Computed properties of Y2Pt6Al (C2/m)

The starting structure is a calculated one from the Alexandria database (agm005751569).

How was it computed?
Structure relaxed by r2SCAN in the program VASP. Relaxed separately: PBEsol (VASP) and the machine-learned potential PET-OMat-S.

Computing times, on virtual CPUs of a shared Intel Xeon server
Method | k-points | One run
r2SCAN (VASP) | 7×7×5 | not given
r2SCAN (GPAW) | 7×7×5 | 5.3 min on 8 CPUs
PBEsol (VASP) | 7×7×5 | not given
MVS (VASP) | 7×7×5 | not given
PET-OMat-S | n/a | under 1 s on 1 CPU
One run is the wall time to compute the 9-atom cell from scratch, at fixed geometry with those k-points, plus any analysis of its bands, orbitals and charges, which differs between methods.

The density of states is a broadened average over interpolated bands, and can be 20% or more from the value at the Fermi level itself.

What does the calculation predict?
Property | r2SCAN | PBEsol | PET-OMat-S
Formation energy (eV/atom) | −1.172 | −1.051 | −1.086
Volume per atom (Å³) | 18.01 | 17.62 | 18.28
Bulk modulus (GPa) | n/a | n/a | 153
Density of states at E_F (states/eV per atom) | 0.42 | 0.44 | n/a

It has no band gap in r2SCAN.

What is known of its stability?
At 0 K, PET-OMat-S finds no imaginary vibration in a supercell of 72 atoms.

Where are the atoms?
The crystal is monoclinic, C2/m (No. 12), with a = 9.600 Å, b = 5.579 Å, c = 6.244 Å, β = 104.2°. Its sites are Al 2a (0, 0, 0); Y 4i (0.355, 0, 0.137); Pt 4i (0.120, 0, 0.693), 8j (0.134, 0.257, 0.308).